Relaxed structures: TiCuAl2

In TiCuAl2, every Al atom was replaced by Ni, Ru or W. Each began in the structure of TiCuAl2, and the atoms and the lattice relaxed within its symmetry.

TiCuW2 (R3m), held on the lattice of TiCuAl2, relaxed in PBEsol (VASP):
{"group": "R3m", "cell": {"a": 2.781, "c": 26.608}, "sites": [["Cu", "3a", 0, 0, 0.7489], ["Ti", "3a", 0, 0, 0.0047], ["W", "3a", 0, 0, 0.2507], ["W", "3a", 0, 0, 0.4957]]}
